Crystal record: TiTaSi2 (P4/mmm)

This crystal was built from TiTaAl2 (P4/mmm; itself made from TiAl by substitution) by replacing Al by Si.

How was it computed?
We optimised the atoms and lattice with plane-wave r2SCAN in our DFT code, keeping the symmetry. For comparison we relaxed it with PBEsol (our DFT code).

Computing times, on virtual CPUs of a shared Intel Xeon (Granite Rapids) server
Method | k-points | One run
r2SCAN (our DFT code) | 13×13×5 | 28 s on 1 CPU
PBEsol (our DFT code) | 13×13×5 | 22 s on 1 CPU
LAK (VASP) | 13×13×5 | not given
One run is the wall time to compute the 4-atom cell from scratch, at fixed geometry with those k-points, plus any analysis of its bands, orbitals and charges, which differs between methods.

A machine-learned potential finds that this structure, once disturbed, distorts and gains at least 76 meV per atom. The plasma energy is the unscreened one, from the bands' slopes on the Fermi surface, which was sampled on a fine grid of its own, and not on the k-mesh. It is not the plasmon's energy, which is shifted by transitions between bands. Among metals that have been measured, Drude fits to optical data mostly come within 10% of such values for simple and noble metals. They are up to about 40% lower for transition metals and their compounds, and lower still for strongly correlated ones. The mean over directions is a root mean square. Spin-orbit coupling can matter with Ta: in tests on metals with 5d elements, it lowered the plasma energy by 5% typically and 17% at most. The product ρλ of resistivity and mean free path follows from the Fermi surface alone, which was sampled on a fine grid of its own, and not on the k-mesh. It assumes one mean free path λ for all electrons, and gives neither ρ nor λ by itself. The smaller it is, the less resistivity a thin film's or wire's surfaces add. As a guide to real films it is rough: among metals that have been measured, fits to resistivity against thickness match it for some, and are larger for most, at times tenfold. The mean over directions is a harmonic one. Spin-orbit coupling can matter with Ta: in tests on W and Pt, it raised ρλ by 10 to 25%.

Where are the atoms?
The crystal is tetragonal (P4/mmm). Its primitive cell in JSON:
{"lattice_angstrom": [[2.8079, 0.0, 0.0], [0.0, 2.8079, 0.0], [0.0, 0.0, 7.5462]], "species": ["Si", "Si", "Ti", "Ta"], "fractional": [[0.0, 0.0, 0.7441], [0.0, 0.0, 0.2559], [0.5, 0.5, 0.5], [0.5, 0.5, 0.0]]}

What does the calculation predict?
Property | r2SCAN | PBEsol
Formation energy (eV/atom) | −0.296 | −0.384
Volume per atom (Å³) | 14.87 | 14.69
Drude plasma energy (mean over directions), in eV | 6.30 | 6.22
Resistivity times mean free path, ρλ (mean over directions), in 10⁻¹⁶ Ω m² | 8.41 | 8.19

It has no band gap in r2SCAN, and the states at the Fermi level are mainly Ti d and Ta d.

What is known of its stability?
At 0 K, PBEsol finds it unstable against strain.